Relaxed structures from a DFT study of Ge on Ti's site in Pb2ZrTiO6 (R3m)

They can include metastable forms and reference structures, such as a clean host or a free molecule. Learned potentials proposed many of the starting structures, and made any amorphous part.

A periodic cell (GeO36Pb12Ti5Zr6), relaxed in r2SCAN:
60
Lattice="5.7339 -6.621 -4.7477 -2.867 8.2762 -4.7477 5.7339 6.621 4.7477" pbc="T T T"
O 4.16 2.453 -7.577
Ge 2.871 1.657 -6.325
O 5.681 -1.664 -5.296
O 4.299 0.899 -5.339
O 2.805 3.271 -5.339
O 4.337 5.735 -5.307
O 1.45 5.829 -5.305
O 7.196 5.868 -5.298
Pb 2.877 -1.64 -4.793
Pb 0.075 3.298 -4.795
Pb 5.727 3.299 -4.796
Zr 5.714 0.01 -3.881
Zr 2.876 4.96 -3.882
Zr 8.627 4.957 -3.862
O 7.205 -0.911 -2.867
O 4.172 -0.819 -2.85
O 5.8 1.764 -2.868
O 4.318 3.989 -2.854
O 1.339 4.096 -2.863
O 7.027 4.195 -2.856
O 2.923 6.704 -2.865
O 1.448 8.964 -2.857
O 4.166 9.135 -2.857
O 8.626 6.749 -2.822
O 7.249 8.987 -2.807
Pb 8.673 1.607 -2.45
Pb 2.893 1.745 -2.458
Pb 5.826 6.564 -2.459
Pb 5.74 -3.31 -2.423
Pb 0.021 6.688 -2.428
Ti 8.619 -1.669 -1.498
Ti 2.878 -1.637 -1.496
Ti 0.003 3.317 -1.493
Ti 5.76 3.292 -1.492
Ti 2.887 8.277 -1.493
O 8.544 0 -0.554
O 1.454 2.515 -0.551
O 5.682 4.965 -0.567
O 1.462 7.391 -0.557
O 7.225 7.422 -0.582
O 4.313 12.377 -0.551
O 2.776 -0.012 -0.542
O 4.341 2.405 -0.544
O 10.083 2.402 -0.545
O 7.196 2.531 -0.539
O 4.31 7.498 -0.548
O 2.79 9.935 -0.542
Pb 5.744 0.002 -0.024
Pb 2.856 5.01 -0.037
Zr 5.765 6.627 0.848
Zr 8.628 1.638 0.889
Zr 2.865 1.661 0.882
O 2.914 3.415 1.884
O 8.655 3.395 1.883
O 7.199 5.656 1.887
O 4.182 5.834 1.878
O 5.769 8.367 1.88
O 4.346 10.658 1.913
Pb 5.806 3.324 2.307
Pb 5.766 6.612 4.649

A periodic cell (GeO36Pb12Ti5Zr6, charge +2), relaxed in r2SCAN:
60
Lattice="5.7339 -6.621 -4.7477 -2.867 8.2762 -4.7477 5.7339 6.621 4.7477" pbc="T T T"
O 4.218 2.256 -7.571
O 1.5 2.614 -7.268
Ge 2.994 1.375 -6.369
O 2.256 3.086 -6.036
O 4.296 0.82 -5.272
O 4.302 5.645 -5.308
O 7.123 5.744 -5.28
O 1.423 5.783 -5.256
O 5.796 -1.695 -5.243
Pb 2.928 -1.607 -4.777
Pb 5.834 3.418 -4.815
Zr 5.781 0.084 -3.871
Zr 8.65 4.939 -3.869
Zr 2.869 5.115 -3.835
O 1.399 3.976 -2.93
O 4.282 3.957 -2.921
O 8.447 6.754 -2.908
O 1.451 8.958 -2.853
O 4.252 -0.919 -2.836
O 7.202 -0.897 -2.794
O 5.782 1.762 -2.8
O 7.001 4.201 -2.838
O 4.157 9.128 -2.849
O 2.874 6.693 -2.744
Pb 5.835 -3.021 -2.592
Pb 8.821 1.575 -2.464
Pb 2.882 1.829 -2.463
Pb 5.84 6.517 -2.457
Pb 0.201 6.776 -2.469
Ti 2.93 -1.652 -1.493
Ti 8.637 -1.658 -1.451
Ti 0.01 3.347 -1.474
Ti 5.746 3.29 -1.511
Ti 2.941 8.321 -1.476
O 1.433 2.434 -0.555
O 5.591 4.948 -0.57
O 7.294 7.273 -0.593
O 2.769 -0.027 -0.538
O 4.318 2.383 -0.531
O 7.132 2.5 -0.469
O 10.063 2.459 -0.505
O 1.462 7.455 -0.521
O 4.326 7.531 -0.515
O 2.817 9.944 -0.496
O 4.259 12.457 -0.522
O 8.611 -0.038 -0.445
Pb 0.245 -0.041 -0.27
Pb 5.744 0.21 -0.098
Pb 2.909 4.997 -0.025
Pb 5.694 9.95 -0.031
Zr 5.79 6.617 0.827
Zr 2.843 1.667 0.916
Zr 8.582 1.709 0.853
O 2.836 3.417 1.88
O 8.552 3.396 1.935
O 7.205 5.68 1.916
O 4.199 5.8 1.92
O 5.666 8.329 1.903
O 4.354 10.709 1.972
Pb 5.852 3.391 2.279

A periodic cell (GeO36Pb12Ti5Zr6, charge -2), relaxed in r2SCAN:
60
Lattice="5.7339 -6.621 -4.7477 -2.867 8.2762 -4.7477 5.7339 6.621 4.7477" pbc="T T T"
O 4.087 2.659 -7.846
Ge 2.944 1.593 -6.293
O 4.473 0.452 -5.328
O 2.4 3.71 -5.26
O 7.199 5.811 -5.302
O 4.386 5.708 -5.247
O 5.785 -1.84 -5.111
O 1.462 6.168 -5.149
Pb 2.951 -1.486 -4.869
Pb 0.132 3.386 -4.842
Pb 5.88 3.359 -4.795
Zr 5.779 -0.02 -3.851
Zr 8.679 4.933 -3.89
Zr 2.915 5.013 -3.821
O 0.23 1.759 -2.896
O 5.966 1.769 -2.932
O 6.979 4.264 -2.86
O 8.635 6.696 -2.932
O 7.028 8.84 -2.926
O 7.272 -0.969 -2.815
O 4.18 -0.764 -2.803
O 4.272 3.924 -2.798
O 1.232 4.333 -2.823
O 2.983 6.799 -2.832
O 1.382 8.913 -2.842
O 4.111 9.241 -2.798
O 3.122 -3.277 -2.709
Pb 2.858 1.658 -2.481
Pb 0.153 6.666 -2.487
Pb 5.941 6.67 -2.546
Pb 5.682 -3.363 -2.449
Pb 8.601 1.659 -2.424
Ti 2.898 -1.618 -1.481
Ti 8.582 -1.639 -1.488
Ti 0.032 3.326 -1.473
Ti 5.725 3.324 -1.496
Ti 2.933 8.271 -1.482
O 1.637 2.613 -0.691
O 2.659 0.048 -0.627
O 4.433 2.236 -0.615
O 7.265 2.562 -0.598
O 7.146 7.004 -0.583
O 1.525 7.271 -0.569
O 8.494 -0.011 -0.537
O 10.192 2.299 -0.498
O 4.337 7.538 -0.501
O 4.382 12.275 -0.522
O 5.519 4.803 -0.424
O 2.627 9.859 -0.445
Pb 2.842 4.972 -0.07
Pb 5.713 -0.001 -0.048
Zr 2.895 1.68 0.822
Zr 8.555 1.718 0.893
Zr 5.731 6.624 0.871
O 3.025 3.409 1.856
O 7.172 5.552 1.886
O 4.214 5.805 1.958
O 4.269 10.61 2.046
Pb 5.69 3.488 2.256
Pb 5.68 6.667 4.66

A periodic cell (GeO36Pb12Ti5Zr6, charge +2), relaxed in r2SCAN:
60
Lattice="5.7339 -6.621 -4.7477 -2.867 8.2762 -4.7477 5.7339 6.621 4.7477" pbc="T T T"
O 3.058 2.588 -7.549
Ge 2.861 1.485 -6.019
O 4.414 0.925 -5.328
O 1.302 5.672 -5.205
O 7.083 5.743 -5.209
O 4.197 5.834 -5.249
O 5.744 -1.769 -5.121
Pb 6.003 3.417 -5.112
O 2.788 3.076 -4.999
Pb 0.054 3.51 -4.881
Zr 5.655 0.07 -3.863
Zr 2.913 4.899 -3.916
Zr 8.642 5.106 -3.795
O 2.742 6.707 -2.882
O 7.153 -0.932 -2.814
O 5.863 1.757 -2.782
O 7.114 4.117 -2.838
O 4.146 9.093 -2.818
O 4.181 -0.818 -2.685
Pb 2.559 1.812 -2.716
O 1.364 4.036 -2.745
O 4.384 4.184 -2.683
O 7.287 9.118 -2.734
Pb 5.877 -3.085 -2.648
Pb 8.508 1.867 -2.611
Pb 0.27 6.748 -2.584
O 8.512 6.679 -2.553
O 1.194 8.978 -2.597
Pb 5.811 6.455 -2.483
Ti 5.726 3.31 -1.598
Ti 8.637 -1.655 -1.515
Ti 2.906 -1.601 -1.468
Ti -0.064 3.367 -1.469
Ti 2.911 8.296 -1.515
O 7.303 2.56 -0.571
O 4.259 7.366 -0.551
O 8.449 -0.083 -0.458
Pb 0.122 0.223 -0.513
O 1.398 2.357 -0.464
O 10.107 2.359 -0.463
O 5.915 4.958 -0.514
O 1.501 7.267 -0.483
O 4.287 12.271 -0.499
O 4.468 2.478 -0.423
O 7.226 7.39 -0.352
O 2.757 9.832 -0.43
O 2.682 -0.126 -0.268
Pb 5.963 -0.163 -0.181
Pb 2.678 5.172 -0.154
Pb 8.406 4.896 -0.085
Zr 3.058 1.764 0.704
Zr 8.569 1.683 0.795
Zr 5.645 6.594 0.854
O 8.465 3.383 1.926
O 4.157 5.669 1.934
O 5.814 8.244 2.029
O 4.325 10.614 1.985
O 2.632 3.23 2.054
O 7.115 5.687 2.052
Pb 5.947 3.395 2.281

A periodic cell (GeO36Pb12Ti5Zr6, charge +2), relaxed in r2SCAN:
60
Lattice="5.7339 -6.621 -4.7477 -2.867 8.2762 -4.7477 5.7339 6.621 4.7477" pbc="T T T"
O 4.228 2.456 -7.585
Ge 2.877 1.823 -6.546
O 2.87 3.348 -5.433
O 5.683 -1.603 -5.332
O 7.165 5.808 -5.278
O 1.421 5.857 -5.273
O 4.304 5.853 -5.268
O 2.162 0.807 -5.071
O 3.726 0.839 -5.11
Pb 5.863 3.324 -4.792
Pb 2.884 8.197 -4.801
Zr 2.861 4.855 -3.981
Zr 5.769 -0.035 -3.838
Zr 8.602 5.076 -3.818
O 4.201 -0.883 -2.853
O 5.669 1.759 -2.863
O 7.112 4.06 -2.877
O 1.31 4.17 -2.86
O 4.41 4.172 -2.853
O 1.52 9.031 -2.856
O 4.188 9.04 -2.864
O 7.207 -0.894 -2.845
O 2.858 6.657 -2.849
O 8.615 6.831 -2.833
O 7.213 9.043 -2.795
Pb 0.279 6.499 -2.574
Pb 5.45 6.464 -2.58
Pb 5.724 -3.225 -2.514
Pb 2.861 1.591 -2.476
Pb 8.606 1.759 -2.458
Ti 2.865 -1.655 -1.522
Ti 8.605 -1.656 -1.481
Ti 0.003 3.306 -1.502
Ti 5.731 3.294 -1.499
Ti 2.869 8.309 -1.494
O 2.797 0.033 -0.576
O 8.61 0.009 -0.565
O 7.172 2.499 -0.555
O 5.796 5.026 -0.594
O 1.332 7.516 -0.571
O 4.385 7.508 -0.578
O 10.049 2.47 -0.549
O 1.426 2.569 -0.511
O 4.298 2.562 -0.514
O 2.863 9.934 -0.546
O 4.3 12.409 -0.527
Pb 2.84 4.827 -0.085
Pb 8.581 4.861 -0.066
Pb 5.606 9.955 -0.05
Zr 2.902 1.649 0.882
Zr 8.585 1.615 0.879
Zr 5.668 6.561 0.907
O 2.858 3.421 1.893
O 8.588 3.373 1.918
O 4.227 5.749 1.918
O 7.199 5.703 1.917
O 5.813 8.358 1.881
O 4.338 10.658 1.876
Pb 5.78 3.306 2.309
Pb 5.77 6.609 4.523

A periodic cell (GeO78Pb26Ti12Zr13), relaxed in r2SCAN:
130
Lattice="11.4679 -3.3105 4.7477 8.6009 1.6552 -9.4954 2.867 8.2762 9.4954" pbc="T T T"
O 9.92 2.432 -7.586
Ge 8.607 1.664 -6.332
O 10.015 0.862 -5.352
O 7.206 0.847 -5.348
O 12.907 0.831 -5.324
O 15.788 0.834 -5.309
O 8.595 3.282 -5.346
Pb 11.445 3.289 -4.797
Zr 11.451 0.019 -3.888
Zr 17.221 -0.005 -3.862
Zr 8.609 4.956 -3.887
O 12.969 -0.863 -2.887
O 15.682 -0.862 -2.881
O 17.223 1.748 -2.872
O 5.746 1.763 -2.875
O 11.471 1.764 -2.875
O 7.088 4.088 -2.878
O 10.119 4.082 -2.876
O 12.813 4.106 -2.866
O 18.745 -0.898 -2.83
Pb 8.608 1.673 -2.455
Pb 14.331 1.66 -2.44
Pb 11.474 6.625 -2.433
Ti 14.342 -1.649 -1.507
Ti 5.733 3.316 -1.502
Ti 11.476 3.324 -1.498
Ti 17.206 3.321 -1.504
O 2.848 0.006 -0.566
O 8.603 0.006 -0.574
O 14.321 0.008 -0.583
O 4.297 2.474 -0.563
O 7.171 2.491 -0.574
O 10.034 2.493 -0.576
O 12.903 2.491 -0.571
O 15.766 2.492 -0.58
O 18.642 2.489 -0.574
O 11.464 4.986 -0.563
O 17.207 4.976 -0.578
O 10.051 7.474 -0.566
O 12.895 7.476 -0.572
Pb 17.26 -0.008 -0.052
Pb 5.742 0.007 -0.034
Pb 11.477 0.01 -0.036
Pb 8.61 4.973 -0.034
Pb 14.344 4.963 -0.033
Zr 2.864 1.653 0.885
Zr 8.607 1.661 0.87
Zr 14.352 1.652 0.874
Zr 11.478 6.645 0.881
Zr 17.208 6.628 0.878
O 11.472 -1.557 1.876
O 4.375 0.769 1.876
O 7.079 0.79 1.871
O 10.118 0.773 1.876
O 12.823 0.775 1.872
O 15.855 0.774 1.882
O 2.867 3.408 1.871
O 8.617 3.422 1.867
O 14.337 3.414 1.865
O 20.089 3.397 1.871
O 7.253 5.742 1.872
O 15.689 5.741 1.867
O 18.733 5.742 1.869
O 9.952 5.776 1.871
O 12.988 5.753 1.868
O 11.479 8.414 1.915
Pb 8.61 -1.651 2.318
Pb 14.35 -1.646 2.311
Pb 5.739 3.322 2.315
Pb 11.48 3.315 2.313
Pb 17.212 3.306 2.309
Pb 8.632 8.29 2.319
Pb 14.331 8.295 2.322
Ti 5.751 0.004 3.25
Ti 11.475 0.006 3.244
Ti 8.606 4.97 3.244
Ti 14.341 4.969 3.241
Ti 20.075 4.97 3.244
O 10.051 -0.847 4.184
O 12.901 -0.839 4.18
O 5.742 1.661 4.172
O 11.472 1.658 4.171
O 17.203 1.662 4.173
O 4.311 4.149 4.168
O 7.171 4.145 4.172
O 10.042 4.143 4.165
O 12.906 4.136 4.165
O 15.776 4.144 4.169
O 18.642 4.135 4.166
O 8.607 6.633 4.17
O 14.333 6.631 4.167
O 20.09 6.625 4.18
Pb 8.607 1.661 4.718
Pb 14.338 1.665 4.714
Pb 5.758 6.634 4.716
Pb 17.191 6.639 4.72
Pb 11.467 6.669 4.7
Zr 5.731 3.314 5.625
Zr 11.474 3.326 5.623
Zr 17.21 3.321 5.624
Zr 8.626 8.296 5.608
O 7.255 2.428 6.612
O 9.948 2.445 6.616
O 12.995 2.442 6.616
O 15.688 2.432 6.614
O 5.742 5.075 6.622
O 11.474 5.071 6.622
O 17.189 5.077 6.616
O 4.395 7.408 6.617
O 7.097 7.426 6.615
O 10.121 7.399 6.618
O 12.812 7.41 6.615
Pb 14.339 4.983 7.049
Pb 11.477 -0.006 7.065
Pb 8.621 4.987 7.056
Ti 14.343 1.666 7.99
Ti 5.745 6.63 7.988
Ti 11.471 6.631 7.99
O 12.904 0.824 8.914
O 14.337 3.316 8.92
O 7.177 5.809 8.919
O 10.035 5.799 8.92
O 12.913 5.804 8.917
O 15.77 5.799 8.916
O 18.644 5.805 8.917
Pb 11.476 3.307 9.461
Zr 14.342 4.971 10.363
O 12.825 4.09 11.368
O 8.626 6.725 11.374
Pb 14.347 4.976 14.151

A periodic cell (GeO78Pb26Ti12Zr13, charge +2), relaxed in r2SCAN:
130
Lattice="11.4679 -3.3105 4.7477 8.6009 1.6552 -9.4954 2.867 8.2762 9.4954" pbc="T T T"
O 9.957 2.449 -7.629
Ge 8.609 1.828 -6.571
O 8.609 3.361 -5.464
O 15.711 0.799 -5.316
O 12.753 0.883 -5.347
O 9.513 0.836 -5.154
O 7.952 0.798 -5.083
Pb 11.511 3.278 -4.763
Zr 17.186 -0.013 -3.888
Zr 8.606 4.902 -3.924
Zr 11.51 -0.084 -3.826
O 15.639 -0.842 -2.905
O 5.822 1.736 -2.927
O 11.427 1.719 -2.884
O 17.198 1.749 -2.894
O 7.071 4.116 -2.879
O 10.115 4.077 -2.877
O 12.81 4.062 -2.893
O 12.961 -0.95 -2.847
O 18.659 -0.892 -2.81
Pb 8.608 1.604 -2.479
Pb 14.354 1.664 -2.444
Pb 11.419 6.554 -2.442
Ti 14.384 -1.666 -1.488
Ti 5.75 3.266 -1.529
Ti 11.449 3.298 -1.493
Ti 17.189 3.295 -1.509
O 2.786 -0.004 -0.578
O 8.604 -0.012 -0.569
O 14.36 -0.025 -0.57
O 4.284 2.456 -0.619
O 7.141 2.467 -0.551
O 12.902 2.469 -0.581
O 15.766 2.454 -0.583
O 18.637 2.516 -0.583
O 11.467 4.97 -0.577
O 17.17 4.962 -0.58
O 10.041 7.455 -0.579
O 12.869 7.471 -0.557
O 10.038 2.494 -0.535
Pb 5.767 -0.033 -0.051
Pb 8.653 4.926 -0.062
Pb 11.442 0.008 -0.037
Pb 17.143 0.011 -0.047
Pb 14.286 4.963 -0.042
Zr 2.892 1.651 0.84
Zr 17.231 6.579 0.848
Zr 8.587 1.643 0.877
Zr 14.32 1.66 0.877
Zr 11.457 6.681 0.906
O 15.849 0.75 1.843
O 4.412 0.815 1.845
O 20.073 3.374 1.845
O 11.477 -1.577 1.874
O 7.088 0.714 1.882
O 10.113 0.753 1.863
O 12.819 0.763 1.874
O 2.886 3.411 1.851
O 8.575 3.406 1.887
O 14.353 3.418 1.878
O 9.961 5.719 1.854
O 12.949 5.725 1.863
O 18.707 5.714 1.881
O 7.291 5.809 1.866
O 15.62 5.828 1.861
O 11.463 8.476 1.866
Pb 8.383 8.097 2.161
Pb 14.545 8.106 2.183
Pb 8.616 -1.641 2.295
Pb 14.28 -1.629 2.282
Pb 17.275 3.215 2.279
Pb 5.714 3.263 2.303
Pb 11.461 3.349 2.285
Ti 5.704 -0.013 3.243
Ti 11.455 0.006 3.24
Ti 8.598 4.95 3.245
Ti 14.334 4.952 3.247
Ti 20.066 4.953 3.221
O 8.684 6.674 4.14
O 14.269 6.66 4.145
O 10.009 -0.848 4.154
O 12.892 -0.829 4.164
O 11.455 1.647 4.172
O 17.183 1.639 4.151
O 5.711 1.65 4.159
O 4.308 4.141 4.167
O 10.037 4.145 4.171
O 12.897 4.135 4.173
O 18.642 4.118 4.161
O 7.166 4.159 4.181
O 15.774 4.187 4.187
O 20.038 6.603 4.175
Pb 8.598 1.644 4.71
Pb 14.305 1.625 4.688
Pb 11.458 6.514 4.677
Pb 17.27 6.544 4.682
Pb 5.596 6.559 4.684
Zr 5.734 3.309 5.628
Zr 11.463 3.294 5.616
Zr 17.173 3.256 5.579
Zr 8.537 8.192 5.667
O 7.234 2.41 6.619
O 9.924 2.445 6.613
O 12.993 2.433 6.612
O 15.681 2.438 6.621
O 11.458 5.026 6.649
O 17.336 5.034 6.604
O 5.709 5.06 6.629
O 4.357 7.381 6.625
O 7.055 7.416 6.636
O 10.092 7.354 6.641
O 12.79 7.382 6.614
Pb 11.454 0.075 7.027
Pb 8.629 4.924 7.059
Pb 14.315 4.928 7.061
Ti 14.331 1.63 7.974
Ti 5.712 6.598 7.997
Ti 11.469 6.617 7.978
O 12.888 0.863 8.909
O 14.362 3.303 8.91
O 15.863 5.724 8.931
O 7.142 5.802 8.931
O 10.025 5.797 8.944
O 12.934 5.797 8.9
O 18.804 5.855 8.875
Pb 11.488 3.244 9.449
Zr 14.321 4.959 10.347
O 12.81 4.093 11.37
O 8.486 6.69 11.381
Pb 14.398 4.899 13.992

A periodic cell (GeO78Pb26Ti12Zr13, charge -2), relaxed in r2SCAN:
130
Lattice="11.4679 -3.3105 4.7477 8.6009 1.6552 -9.4954 2.867 8.2762 9.4954" pbc="T T T"
Ge 8.632 1.436 -6.181
O 10.137 0.423 -5.313
O 12.973 0.681 -5.271
O 8.082 3.775 -5.282
Pb 11.459 3.342 -4.756
Zr 17.133 0.052 -3.878
Zr 11.478 -0.037 -3.819
Zr 8.58 5.035 -3.816
O 18.445 -1.144 -3.003
O 15.563 -0.75 -2.867
O 5.952 1.778 -2.931
O 11.553 1.758 -2.889
O 12.676 4.223 -2.915
O 12.915 -1.034 -2.788
O 9.989 3.96 -2.835
O 17.372 1.722 -2.736
Pb 8.569 1.631 -2.429
Pb 14.354 1.719 -2.444
Pb 11.481 6.662 -2.431
Ti 14.319 -1.643 -1.481
Ti 5.741 3.342 -1.508
Ti 11.434 3.302 -1.491
Ti 17.22 3.354 -1.475
O 2.722 0.024 -0.591
O 8.484 0.002 -0.562
O 4.418 2.318 -0.6
O 7.274 2.588 -0.603
O 12.952 2.579 -0.615
O 16.897 5.066 -0.633
O 12.945 7.334 -0.561
O 14.202 -0.03 -0.508
O 10.101 2.366 -0.547
O 15.797 2.413 -0.543
O 11.346 4.949 -0.531
O 10.047 7.571 -0.492
O 18.592 2.942 -0.341
Pb 17.277 0.056 -0.105
Pb 14.348 4.943 -0.053
Pb 5.702 -0.034 -0.042
Pb 11.449 0.009 -0.032
Pb 8.564 4.913 -0.006
Zr 2.914 1.689 0.834
Zr 8.572 1.623 0.889
Zr 14.341 1.645 0.878
Zr 11.452 6.587 0.895
Zr 17.176 6.619 0.862
O 1.216 1.111 1.654
O 12.697 0.956 1.843
O 18.615 5.6 1.834
O 11.659 8.367 1.837
O 11.641 -1.535 1.881
O 4.277 0.595 1.87
O 10.035 0.66 1.897
O 6.97 0.926 1.889
O 18.419 1.02 1.944
O 3.029 3.423 1.887
O 8.735 3.389 1.854
O 14.384 3.415 1.85
O 20.265 3.515 1.915
O 7.165 5.585 1.915
O 15.628 5.8 1.888
O 15.73 0.686 1.974
O 12.932 5.716 1.969
O 9.881 5.864 1.96
Pb 8.609 8.361 2.238
Pb 8.535 -1.704 2.301
Pb 14.328 -1.61 2.27
Pb 5.724 3.33 2.29
Pb 11.457 3.26 2.323
Pb 17.206 3.348 2.276
Pb 14.324 8.146 2.315
Ti 5.672 -0.006 3.257
Ti 11.463 0 3.256
Ti 14.325 4.92 3.276
Ti 8.592 4.968 3.28
Ti 20.061 4.963 3.265
O 13.032 -0.634 4.098
O 19.822 6.663 4.129
O 10.021 8.628 4.13
O 10.12 -0.931 4.222
O 7.205 -0.653 4.189
O 5.478 1.637 4.181
O 11.34 1.657 4.19
O 7.217 3.896 4.165
O 12.937 3.999 4.208
O 18.657 4.039 4.175
O 15.798 4.078 4.166
O 10.046 4.163 4.208
O 4.352 4.257 4.184
O 17.11 1.578 4.288
O 8.355 6.458 4.328
O 14.416 6.461 4.298
Pb 11.424 -3.284 4.736
Pb 8.589 1.731 4.697
Pb 14.327 1.707 4.708
Pb 11.478 6.644 4.702
Pb 17.162 6.591 4.711
Pb 5.731 6.669 4.695
Zr 5.71 3.328 5.607
Zr 17.198 3.295 5.637
Zr 8.591 8.272 5.621
Zr 11.45 3.306 5.666
O 7.096 2.236 6.589
O 12.929 2.348 6.645
O 9.808 2.589 6.644
O 5.887 5.041 6.646
O 17.279 5.048 6.623
O 4.285 7.244 6.635
O 6.979 7.525 6.639
O 15.61 2.579 6.662
O 11.567 5.014 6.713
O 10.045 7.285 6.658
O 12.769 7.437 6.684
Pb 11.489 -0.187 7.015
Pb 8.561 5.019 7.022
Pb 14.359 4.96 7.068
Ti 14.31 1.664 8.01
Ti 11.467 6.598 8.008
Ti 5.708 6.652 8.008
O 18.685 5.839 8.91
O 12.977 0.747 8.979
O 14.206 3.311 8.971
O 10.069 5.703 8.956
O 15.834 5.664 8.966
O 12.939 5.899 8.988
O 7.202 5.979 8.97
Pb 11.459 3.326 9.441
Zr 14.313 4.974 10.397
O 12.741 4.28 11.444
O 8.756 6.697 11.403

A periodic cell (GeO36Pb12Ti5Zr6, charge +2), relaxed in HSE06:
60
Lattice="5.7339 -6.621 -4.7477 -2.867 8.2762 -4.7477 5.7339 6.621 4.7477" pbc="T T T"
O 4.213 2.473 -7.616
Ge 2.883 1.845 -6.568
O 2.872 3.376 -5.461
O 5.709 -1.62 -5.326
O 7.158 5.802 -5.291
O 1.411 5.86 -5.292
O 4.308 5.853 -5.281
O 2.219 0.825 -5.096
O 3.737 0.862 -5.146
Pb 2.887 8.213 -4.761
Pb 5.858 3.326 -4.749
Zr 2.86 4.851 -3.98
Zr 5.781 -0.034 -3.825
Zr 8.601 5.086 -3.809
O 4.195 -0.861 -2.865
O 5.692 1.76 -2.876
O 7.108 4.081 -2.881
O 1.308 4.164 -2.88
O 4.407 4.168 -2.869
O 2.855 6.65 -2.876
O 8.619 6.844 -2.884
O 1.513 9.025 -2.865
O 4.192 9.042 -2.867
O 7.211 -0.885 -2.845
O 7.225 9.057 -2.81
Pb 5.737 -3.224 -2.481
Pb 2.856 1.565 -2.47
Pb 5.436 6.438 -2.545
Pb 0.291 6.478 -2.537
Pb 8.603 1.774 -2.418
Ti 2.868 -1.658 -1.506
Ti 8.605 -1.652 -1.456
Ti 0.004 3.303 -1.48
Ti 5.728 3.288 -1.478
Ti 2.867 8.312 -1.472
O 2.795 0.02 -0.584
O 8.608 -0.001 -0.558
O 7.165 2.502 -0.561
O 10.049 2.474 -0.566
O 5.771 5.01 -0.592
O 1.353 7.497 -0.579
O 4.358 7.489 -0.585
O 2.865 9.916 -0.553
O 4.29 12.416 -0.553
O 4.307 2.546 -0.531
O 1.42 2.555 -0.543
Pb 2.83 4.825 -0.043
Pb 8.581 4.879 -0.024
Pb 5.609 9.945 0
Zr 2.909 1.649 0.88
Zr 8.587 1.621 0.889
Zr 5.644 6.549 0.918
O 2.851 3.411 1.874
O 8.582 3.378 1.899
O 4.217 5.74 1.918
O 7.197 5.714 1.894
O 5.789 8.352 1.855
O 4.344 10.681 1.867
Pb 5.78 3.298 2.335
Pb 5.776 6.603 4.545

A periodic cell (GeO36Pb12Ti5Zr6), relaxed in HSE06:
60
Lattice="5.7339 -6.621 -4.7477 -2.867 8.2762 -4.7477 5.7339 6.621 4.7477" pbc="T T T"
O 4.169 2.45 -7.598
Ge 2.87 1.656 -6.317
O 4.295 0.884 -5.355
O 2.814 3.274 -5.355
O 5.689 -1.671 -5.312
O 4.333 5.748 -5.317
O 1.44 5.822 -5.323
O 7.181 5.86 -5.311
Pb 2.879 -1.636 -4.755
Pb 0.07 3.29 -4.763
Pb 5.723 3.295 -4.758
Pb 2.879 8.285 -4.734
Zr 5.719 0.006 -3.868
Zr 2.875 4.966 -3.868
Zr 8.625 4.955 -3.854
O 7.21 -0.901 -2.881
O 4.178 -0.828 -2.866
O 5.787 1.76 -2.879
O 4.326 4.005 -2.869
O 1.341 4.091 -2.88
O 7.041 4.175 -2.869
O 2.911 6.705 -2.879
O 1.458 8.991 -2.871
O 4.179 9.117 -2.872
O 8.622 6.744 -2.845
O 7.249 8.996 -2.832
Pb 5.742 -3.323 -2.404
Pb 8.669 1.608 -2.421
Pb 2.898 1.748 -2.437
Pb 5.832 6.576 -2.428
Pb 0.015 6.7 -2.408
Ti 8.616 -1.669 -1.477
Ti 2.88 -1.634 -1.481
Ti 0.002 3.322 -1.482
Ti 5.762 3.292 -1.475
Ti 2.892 8.278 -1.476
O 2.791 -0.022 -0.553
O 8.56 -0.008 -0.564
O 4.333 2.427 -0.56
O 10.079 2.419 -0.56
O 1.441 2.509 -0.569
O 7.181 2.522 -0.557
O 5.693 4.958 -0.583
O 1.459 7.409 -0.57
O 7.217 7.423 -0.597
O 4.298 7.488 -0.563
O 2.81 9.927 -0.557
O 4.313 12.389 -0.564
Pb 0.033 -0.006 -0.053
Pb 2.861 5.005 0.008
Zr 8.626 1.642 0.895
Zr 2.866 1.666 0.888
Zr 5.759 6.624 0.862
O 2.901 3.409 1.879
O 8.643 3.388 1.875
O 7.205 5.669 1.874
O 4.189 5.814 1.865
O 5.764 8.363 1.865
O 4.345 10.666 1.899
Pb 5.809 3.326 2.333

A periodic cell (GeO36Pb12Ti5Zr6, charge -2), relaxed in HSE06:
60
Lattice="5.7339 -6.621 -4.7477 -2.867 8.2762 -4.7477 5.7339 6.621 4.7477" pbc="T T T"
O 4.104 2.758 -7.939
Pb 2.864 4.664 -7.211
Ge 3.037 1.394 -6.118
O 4.336 0.284 -5.264
O 4.321 5.786 -5.285
O 7.147 5.795 -5.31
O 2.407 3.702 -5.219
O 5.882 -1.834 -5.132
O 1.339 6.121 -5.056
Pb 5.911 3.285 -4.76
Pb 0.164 3.408 -4.79
Pb 2.911 -1.614 -4.74
Zr 8.691 4.926 -3.868
Zr 5.762 -0.076 -3.823
Zr 2.95 5.015 -3.824
O 5.86 1.733 -2.963
O 7.008 8.903 -2.995
O 7.351 -0.865 -2.862
O 0.193 1.781 -2.928
O 7.032 4.158 -2.905
O 8.548 6.675 -2.899
O 1.411 8.96 -2.88
O 4.226 -0.872 -2.766
O 4.335 3.981 -2.836
O 1.25 4.334 -2.829
O 2.866 6.784 -2.818
O 4.121 9.142 -2.838
O 2.987 -3.273 -2.721
Pb 2.863 1.635 -2.456
Pb 0.259 6.604 -2.487
Pb 5.998 6.762 -2.543
Pb 8.585 1.638 -2.395
Ti 8.565 -1.647 -1.475
Ti 0.048 3.337 -1.464
Ti 5.725 3.367 -1.512
Ti 2.929 8.287 -1.475
Ti 2.917 -1.62 -1.444
O 2.757 0.078 -0.658
O 1.62 2.591 -0.742
O 8.516 -0.012 -0.581
O 4.411 2.348 -0.638
O 7.223 2.504 -0.639
O 7.204 7.125 -0.572
O 1.459 7.363 -0.579
O 10.156 2.366 -0.524
O 5.643 4.854 -0.496
O 4.308 7.504 -0.529
O 2.693 9.881 -0.497
O 4.298 12.368 -0.539
Pb 5.676 -0.011 -0.016
Pb 11.396 0.071 0
Pb 2.849 4.998 -0.022
Zr 2.935 1.722 0.798
Zr 8.497 1.723 0.881
Zr 5.74 6.647 0.865
O 2.943 3.446 1.834
O 7.203 5.634 1.861
O 4.285 5.754 1.93
O 4.316 10.668 2.017
Pb 5.705 3.563 2.324
